Computed properties of TiZrCN (P4mm)

The starting structure is that of TiN (Fm-3m), with 1/2 of the Ti replaced by Zr and 1/2 of the N replaced by C in one ordered arrangement.

We optimised the atoms and lattice with plane-wave r2SCAN in VASP, keeping the symmetry. For comparison we relaxed it with the machine-learned potential SevenNet-0.

Computing times, on virtual CPUs of a shared AMD EPYC server
Method | k-points | One run
r2SCAN (VASP) | 12×12×4 | not given
r2SCAN (GPAW) | 12×12×4 | 6.7 min on 8 CPUs
revTPSS (VASP) | 12×12×4 | not given
SevenNet-0 | n/a | under 1 s on 1 CPU
One run is the wall time to compute the 8-atom cell from scratch, at fixed geometry with those k-points, plus any analysis of its bands, orbitals and charges, which differs between methods.

The formation energy's elemental references include diamond-cubic C. The density of states is a broadened average over interpolated bands, and can be 20% or more from the value at the Fermi level itself.

The crystal is tetragonal (P4mm). Its primitive cell in fractional coordinates:
a, b, c = 3.181, 3.181, 8.973 Å; α, β, γ = 90°, 90°, 90°
C 0.5 0.5 0.4973
C 0 0 0.2373
N 0 0 0.7622
N 0.5 0.5 0.0062
Ti 0 0 0.0131
Ti 0.5 0.5 0.2408
Zr 0.5 0.5 0.7546
Zr 0 0 0.4884

Property | r2SCAN | SevenNet-0
Formation energy (eV/atom) | −1.489 | −1.286
Bulk modulus (GPa) | n/a | 241
Density of states within 0.4 eV of E_F (states/eV per atom) | 0.25 | n/a

At 0 K, PBEsol in the program VASP finds no imaginary vibration at the zone centre.